Relaxed structures: Na2SrSnCl6

One point defect at a time was put into Na2SrSnCl6: Na vacancy (site 1 of 2); Sr-on-Na antisite (site 1 of 2); Cl vacancy (site 1 of 2). The perfect cell has 30 atoms. Its lattice was held, and the atoms relaxed.

A neutral Na vacancy (site 1 of 2) in Na2SrSnCl6 (R3), 30-atom cell, spin-polarized, relaxed in HSE06:
29
Lattice="-7.226 0 0 -3.613 6.2579 0 0 0 -19.1446" pbc="T T T"
Cl -6.194 2.405 -18.025
Cl -9.272 4.161 -18.025
Cl -6.212 5.949 -18.025
Sr -3.613 2.086 -16.7
Na -7.226 4.172 -15.894
Cl -4.655 0.195 -14.728
Cl -1.454 2.129 -14.728
Cl -4.73 3.934 -14.728
Sn 0 0 -13.369
Na -3.613 2.086 -12.81
Cl -2.135 0.045 -11.521
Cl -6.119 1.826 -11.521
Cl -2.585 4.387 -11.521
Sr -7.226 4.172 -10.188
Na 0 0 -9.449
Cl -8.268 2.274 -8.238
Cl -5.062 4.218 -8.238
Cl -8.348 6.023 -8.238
Sn -3.613 2.086 -6.916
Na -7.226 4.172 -6.263
Cl -2.489 0.251 -5.061
Cl -5.764 2.03 -5.061
Cl -2.586 3.977 -5.061
Sr 0 0 -3.559
Na -3.613 2.086 -3.127
Cl -8.303 2.201 -1.924
Cl -4.981 4.224 -1.924
Cl -8.394 6.09 -1.924
Sn -7.226 4.172 -0.488

A neutral Na vacancy (site 1 of 2) in Na2SrSnCl6 (R3), 30-atom cell, spin-polarized, relaxed in PBEsol:
29
Lattice="-7.1568 0 0 -3.5784 6.198 0 0 0 -18.8146" pbc="T T T"
Cl -6.163 2.34 -17.684
Cl -9.205 4.168 -17.684
Cl -6.102 5.888 -17.684
Sr -3.578 2.066 -16.436
Na -7.157 4.132 -15.616
Cl -4.618 0.206 -14.475
Cl -1.448 2.096 -14.475
Cl -4.67 3.896 -14.475
Sn 0 0 -13.166
Na -3.578 2.066 -12.575
Cl -2.112 0.047 -11.315
Cl -6.06 1.806 -11.315
Cl -2.563 4.345 -11.315
Sr -7.157 4.132 -10.03
Na 0 0 -9.301
Cl -8.191 2.261 -8.093
Cl -5.019 4.172 -8.093
Cl -8.26 5.964 -8.093
Sn -3.578 2.066 -6.825
Na -7.157 4.132 -6.144
Cl -2.46 0.248 -4.976
Cl -5.712 2.006 -4.976
Cl -2.563 3.943 -4.976
Sr 0 0 -3.51
Na -3.578 2.066 -3.093
Cl -8.232 2.166 -1.89
Cl -4.917 4.184 -1.89
Cl -8.322 6.046 -1.89
Sn -7.157 4.132 -0.477

A neutral Na vacancy (site 1 of 2) in Na2SrSnCl6 (R3), 30-atom cell, spin-polarized, relaxed in r2SCAN:
29
Lattice="-7.1986 0 0 -3.5993 6.2341 0 0 0 -18.881" pbc="T T T"
Cl -6.217 2.348 -17.754
Cl -9.255 4.21 -17.754
Cl -6.124 5.91 -17.754
Sr -3.599 2.078 -16.493
Na -7.199 4.156 -15.686
Cl -4.601 0.177 -14.508
Cl -1.452 2.161 -14.508
Cl -4.745 3.896 -14.508
Sn 0 0 -13.21
Na -3.599 2.078 -12.635
Cl -2.122 0.077 -11.355
Cl -6.071 1.799 -11.355
Cl -2.605 4.358 -11.355
Sr -7.199 4.156 -10.072
Na 0 0 -9.343
Cl -8.2 2.249 -8.112
Cl -5.046 4.242 -8.112
Cl -8.349 5.977 -8.112
Sn -3.599 2.078 -6.858
Na -7.199 4.156 -6.186
Cl -2.495 0.241 -4.999
Cl -5.743 2.041 -4.999
Cl -2.56 3.953 -4.999
Sr 0 0 -3.521
Na -3.599 2.078 -3.112
Cl -8.305 2.181 -1.885
Cl -4.935 4.185 -1.885
Cl -8.356 6.102 -1.885
Sn -7.199 4.156 -0.477

A neutral Sr-on-Na antisite (site 1 of 2) in Na2SrSnCl6 (R3), 30-atom cell, spin-polarized, relaxed in HSE06:
30
Lattice="-7.226 0 0 -3.613 6.2579 0 0 0 -19.1446" pbc="T T T"
Sr 0 0 -18.93
Cl -6.097 2.246 -17.696
Cl -9.458 4.157 -17.696
Cl -6.123 6.113 -17.696
Sr -3.613 2.086 -16.338
Na -7.226 4.172 -15.969
Cl -4.601 0.097 -14.439
Cl -1.397 2.225 -14.439
Cl -4.841 3.936 -14.439
Sn 0 0 -13.293
Na -3.613 2.086 -12.622
Cl -2.123 0.102 -11.383
Cl -6.076 1.787 -11.383
Cl -2.64 4.368 -11.383
Sr -7.226 4.172 -10.262
Na 0 0 -9.479
Cl -8.225 2.261 -8.252
Cl -5.071 4.262 -8.252
Cl -8.381 5.993 -8.252
Sn -3.613 2.086 -7.126
Na -7.226 4.172 -6.395
Cl -2.613 0.215 -5.199
Cl -5.734 2.156 -5.199
Cl -2.492 3.888 -5.199
Sr 0 0 -4.043
Na -3.613 2.086 -3.321
Cl -5.171 0.295 -1.952
Cl -1.283 1.632 -1.952
Cl -4.385 4.331 -1.952
Sn -7.226 4.172 -1.843

A neutral Sr-on-Na antisite (site 1 of 2) in Na2SrSnCl6 (R3), 30-atom cell, spin-polarized, relaxed in PBEsol:
30
Lattice="-7.1568 0 0 -3.5784 6.198 0 0 0 -18.8146" pbc="T T T"
Sr 0 0 -18.58
Cl -6.027 2.275 -17.455
Cl -9.33 4.082 -17.455
Cl -6.113 6.039 -17.455
Sr -3.578 2.066 -16.094
Na -7.157 4.132 -15.709
Cl -4.556 0.099 -14.214
Cl -1.386 2.202 -14.214
Cl -4.793 3.896 -14.214
Sn 0 0 -13.077
Na -3.578 2.066 -12.414
Cl -2.099 0.105 -11.191
Cl -6.017 1.765 -11.191
Cl -2.62 4.328 -11.191
Sr -7.157 4.132 -10.091
Na 0 0 -9.305
Cl -8.144 2.248 -8.105
Cl -5.032 4.219 -8.105
Cl -8.295 5.929 -8.105
Sn -3.578 2.066 -6.996
Na -7.157 4.132 -6.25
Cl -2.594 0.215 -5.082
Cl -5.673 2.139 -5.082
Cl -2.468 3.844 -5.082
Sr 0 0 -3.954
Na -3.578 2.066 -3.234
Cl -5.123 0.281 -1.883
Cl -1.26 1.621 -1.883
Cl -4.352 4.296 -1.883
Sn -7.157 4.132 -1.775

A neutral Sr-on-Na antisite (site 1 of 2) in Na2SrSnCl6 (R3), 30-atom cell, spin-polarized, relaxed in r2SCAN:
30
Lattice="-7.1986 0 0 -3.5993 6.2341 0 0 0 -18.881" pbc="T T T"
Sr 0 0 -18.67
Cl -6.081 2.257 -17.447
Cl -9.402 4.138 -17.447
Cl -6.112 6.073 -17.447
Sr -3.599 2.078 -16.092
Na -7.199 4.156 -15.739
Cl -4.526 0.066 -14.193
Cl -1.393 2.282 -14.193
Cl -4.879 3.887 -14.193
Sn 0 0 -13.124
Na -3.599 2.078 -12.436
Cl -2.096 0.142 -11.216
Cl -6.028 1.744 -11.216
Cl -2.674 4.348 -11.216
Sr -7.199 4.156 -10.17
Na 0 0 -9.345
Cl -8.155 2.244 -8.14
Cl -5.065 4.283 -8.14
Cl -8.376 5.941 -8.14
Sn -3.599 2.078 -7.082
Na -7.199 4.156 -6.314
Cl -2.623 0.213 -5.146
Cl -5.702 2.165 -5.146
Cl -2.472 3.856 -5.146
Sr 0 0 -4.014
Na -3.599 2.078 -3.301
Cl -5.142 0.316 -1.923
Cl -1.302 1.623 -1.923
Cl -4.354 4.295 -1.923
Sn -7.199 4.156 -1.813

A neutral Cl vacancy (site 1 of 2) in Na2SrSnCl6 (R3), 30-atom cell, spin-polarized, relaxed in HSE06:
29
Lattice="-7.226 0 0 -3.613 6.2579 0 0 0 -19.1446" pbc="T T T"
Na -10.811 6.24 -19.115
Cl -6.203 2.283 -17.853
Cl -9.332 4.222 -17.842
Cl -6.067 5.991 -17.84
Sr -3.602 2.079 -16.625
Na -7.219 4.161 -15.918
Cl -4.628 0.149 -14.621
Cl -1.447 2.156 -14.607
Cl -4.762 3.917 -14.64
Sn -3.631 6.241 -13.401
Na -3.607 2.045 -12.769
Cl -6.087 1.84 -11.553
Cl -2.722 4.352 -11.459
Cl -2.09 0.046 -11.42
Sr -7.34 4.163 -10.364
Na -7.084 0.159 -9.509
Cl -8.261 5.989 -8.388
Cl -8.054 2.367 -8.314
Sn -3.842 2.385 -7.154
Na -7.36 4.216 -6.252
Cl -5.778 2.103 -5.233
Cl -2.632 3.933 -5.194
Cl -6.195 6.215 -4.881
Sr -3.629 6.244 -3.788
Na -3.59 1.997 -3.237
Cl -1.126 1.882 -1.859
Cl -5.053 0.074 -1.837
Cl -4.577 4.267 -1.811
Sn -7.18 4.171 -0.626

A neutral Cl vacancy (site 1 of 2) in Na2SrSnCl6 (R3), 30-atom cell, spin-polarized, relaxed in PBEsol:
29
Lattice="-7.1568 0 0 -3.5784 6.198 0 0 0 -18.8146" pbc="T T T"
Na -10.716 6.189 -18.791
Cl -6.147 2.265 -17.545
Cl -9.247 4.19 -17.536
Cl -6.014 5.928 -17.528
Sr -3.569 2.061 -16.336
Na -7.147 4.118 -15.631
Cl -4.584 0.152 -14.361
Cl -4.71 3.867 -14.362
Cl -1.434 2.131 -14.349
Sn -3.582 6.18 -13.16
Na -3.561 2.017 -12.513
Cl -6.017 1.778 -11.297
Cl -2.653 4.312 -11.261
Cl -2.057 0.038 -11.199
Sr -7.228 4.099 -10.161
Na -7.056 0.078 -9.277
Cl -8.152 5.941 -8.215
Cl -8.09 2.325 -8.148
Sn -3.761 2.319 -7.087
Na -7.266 4.17 -6.139
Cl -5.724 2.087 -5.154
Cl -2.612 3.912 -5.131
Cl -2.549 0.065 -4.911
Sr -0.023 0.009 -3.755
Na -3.57 2.011 -3.204
Cl -5.004 0.072 -1.828
Cl -1.13 1.862 -1.831
Cl -4.551 4.253 -1.812
Sn -7.125 4.139 -0.622

A neutral Cl vacancy (site 1 of 2) in Na2SrSnCl6 (R3), 30-atom cell, spin-polarized, relaxed in r2SCAN:
29
Lattice="-7.1986 0 0 -3.5993 6.2341 0 0 0 -18.881" pbc="T T T"
Na -10.774 6.223 -18.855
Cl -6.207 2.271 -17.605
Cl -9.289 4.245 -17.592
Cl -6.019 5.946 -17.585
Sr -3.585 2.074 -16.412
Na -7.184 4.145 -15.701
Cl -4.564 0.128 -14.401
Cl -1.438 2.196 -14.39
Cl -4.775 3.868 -14.411
Sn -3.603 6.219 -13.239
Na -3.581 2.033 -12.586
Cl -6.036 1.787 -11.377
Cl -2.066 0.072 -11.255
Cl -2.709 4.331 -11.316
Sr -7.285 4.134 -10.236
Na -7.085 0.104 -9.361
Cl -8.249 5.954 -8.253
Cl -8.039 2.331 -8.188
Sn -3.848 2.407 -7.095
Na -7.33 4.198 -6.196
Cl -5.757 2.128 -5.154
Cl -2.608 3.907 -5.128
Cl -6.198 6.205 -4.839
Sr -3.621 6.231 -3.747
Na -3.585 2.003 -3.207
Cl -5.037 0.127 -1.795
Cl -1.172 1.855 -1.808
Cl -4.522 4.236 -1.775
Sn -7.156 4.162 -0.635
